Zn2Sb2O5 (P-3m1)

Zn2Sb2O5 was built from Cd2Sb2O5 (P-3m1; itself made from Ge2Sb2Te5 by substitution) by replacing Cd by Zn.

Method
The geometry is from rev-vdW-DF2 (VASP, 520 eV cutoff) under symmetry constraints.

Computing times, on virtual CPUs of a shared server
Method | k-points | One run
rev-vdW-DF2 (VASP) | 11×11×3 | 2.6 min on 2 CPUs
One run is the wall time to compute the 9-atom cell from scratch, at fixed geometry with those k-points, plus any analysis of its bands, orbitals and charges, which differs between methods.

A machine-learned potential finds that this structure, once disturbed, distorts and gains at least 254 meV per atom.

Structure
The crystal is trigonal (P-3m1). Its primitive cell in POSCAR format:
Zn2Sb2O5
1.0
3.3183 0 0
-1.6592 2.8738 0
0 0 12.4861
O Zn Sb
5 2 2
Direct
0 0 0
0.6667 0.3333 0.8189
0.3333 0.6667 0.1811
0.3333 0.6667 0.5999
0.6667 0.3333 0.4001
0.3333 0.6667 0.9075
0.6667 0.3333 0.0925
0 0 0.6839
0 0 0.3161

Zn has 6 O at 2.21 to 2.24 Å; Sb has 6 O at 2.18 to 2.55 Å.

Properties
Property | rev-vdW-DF2
Band gap (eV) | 0.07
Formation energy (eV/atom) | −1.133
Volume per atom (Å³) | 13.23